Ni2LiAg3H4 (Amm2)

Ni2LiAg3H4 was derived from PtAg2H2 (Immm; itself made from Li2PtH2 by substitution) by replacing 25% of the Ag by Li in an ordered pattern, then replacing Pt by Ni.

How was it computed?
PBEsol: plane-wave DFT (VASP), gave the structure
PET-OMat-S: machine-learned potential, relaxed for itself

Computing times, on virtual CPUs of a shared server
Method | k-points | One run
PBEsol (VASP) | 7×7×7 | 3.1 min on 1 CPU
r2SCAN (VASP) | 7×7×7 | 4.6 min on 6 CPUs
PET-OMat-S | n/a | under 1 s on 1 CPU
One run is the wall time to compute the 10-atom cell from scratch, at fixed geometry with those k-points, plus any analysis of its bands, orbitals and charges, which differs between methods.

The cell's proportions changed by 26% as it relaxed. The density of states is a broadened average over interpolated bands, and can be 20% or more from the value at the Fermi level itself. The properties listed below are for a state with no moment on Ni.

What does the calculation predict?
Property | Method and value
Formation energy (eV/atom) | PBEsol gives 0.053, PET-OMat-S gives 0.071
Volume per atom (Å³) | PBEsol gives 9.71, PET-OMat-S gives 10.28
Bulk modulus (GPa) | PET-OMat-S gives 86
Density of states at E_F (states/eV per atom) | PBEsol gives 0.25

It has no band gap in PBEsol, and the states at the Fermi level are mainly Ni d.

What is known of its stability?
At 0 K, PET-OMat-S finds no imaginary vibration in a supercell of 80 atoms. In PBEsol it is unstable against its elements.

Where are the atoms?
The crystal is orthorhombic (Amm2). Its primitive cell in fractional coordinates:
a, b, c = 4.314, 4.317, 5.643 Å; α, β, γ = 90°, 112.47°, 90.01°
H 0.1501 0 0.3002
H 0.6506 0.5 0.3011
H 0.3461 0.5 0.6923
H 0.8471 0 0.6942
Li 0.3564 0 0.7129
Ag 0.8513 0.5 0.7027
Ag 0.1507 0.5 0.3015
Ag 0.6495 0 0.2989
Ni 0.9993 0 0.9986
Ni 0.4988 0.5 0.9976